Relaxed structures: BiSbSeTe2

In BiSbSeTe2, every Bi atom was replaced by Sc, As or In. Each began in the structure of BiSbSeTe2, and the atoms and the lattice relaxed within its symmetry.

BiSbSeTe2 (Cm), relaxed in PBE+D3(BJ) (GPAW):
{"group": "Cm", "cell": {"a": 19.798, "b": 4.241, "c": 7.337, "beta": 97.36}, "sites": [["Bi", "2a", 0.399, 0.5, 0.2919], ["Bi", "2a", 0.4083, 0, 0.8107], ["Sb", "2a", 0.0989, 0.5, 0.1865], ["Sb", "2a", 0.0996, 0, 0.713], ["Se", "2a", 0.005, 0, 0.0022], ["Se", "2a", 0.1768, 0.5, 0.8951], ["Te", "2a", 0.0056, 0.5, 0.5002], ["Te", "2a", 0.1832, 0, 0.3947], ["Te", "2a", 0.3075, 0, 0.0947], ["Te", "2a", 0.316, 0.5, 0.611]]}

ScSbSeTe2 (Cm), relaxed in PBE+D3(BJ) (GPAW):
{"group": "Cm", "cell": {"a": 19.669, "b": 4.065, "c": 7.02, "beta": 97.19}, "sites": [["Sb", "2a", 0.3992, 0.5, 0.2907], ["Sb", "2a", 0.402, 0, 0.8079], ["Sc", "2a", 0.0928, 0.5, 0.186], ["Sc", "2a", 0.0964, 0, 0.7122], ["Se", "2a", 0.0136, 0, 0.0029], ["Se", "2a", 0.3214, 0, 0.1054], ["Te", "2a", 0.0056, 0.5, 0.502], ["Te", "2a", 0.1745, 0, 0.3932], ["Te", "2a", 0.1807, 0.5, 0.8969], ["Te", "2a", 0.3137, 0.5, 0.6028]]}

AsSbSeTe2 (Cm), relaxed in PBE+D3(BJ) (GPAW):
{"group": "Cm", "cell": {"a": 19.248, "b": 4.067, "c": 7.041, "beta": 97.26}, "sites": [["As", "2a", 0.0925, 0.5, 0.1912], ["As", "2a", 0.0996, 0, 0.7057], ["Sb", "2a", 0.4033, 0.5, 0.2895], ["Sb", "2a", 0.4066, 0, 0.8142], ["Se", "2a", 0.0049, 0, 0.0013], ["Se", "2a", 0.319, 0, 0.1033], ["Te", "2a", 0.0046, 0.5, 0.5025], ["Te", "2a", 0.1745, 0, 0.3864], ["Te", "2a", 0.1815, 0.5, 0.9008], ["Te", "2a", 0.3136, 0.5, 0.6051]]}

InSbSeTe2 (Cm), held on the lattice of BiSbSeTe2, relaxed in PBE+D3(BJ) (GPAW):
{"group": "Cm", "cell": {"a": 19.79, "b": 4.24, "c": 7.337, "beta": 97.36}, "sites": [["In", "2a", 0.0886, 0.5, 0.1902], ["In", "2a", 0.1046, 0, 0.686], ["Sb", "2a", 0.4031, 0, 0.8138], ["Sb", "2a", 0.4059, 0.5, 0.2901], ["Se", "2a", 0.3296, 0, 0.1124], ["Se", "2a", 0.4999, 0.5, 0.0154], ["Te", "2a", 0.0025, 0.5, 0.5081], ["Te", "2a", 0.1724, 0.5, 0.8981], ["Te", "2a", 0.1748, 0, 0.3719], ["Te", "2a", 0.3186, 0.5, 0.614]]}
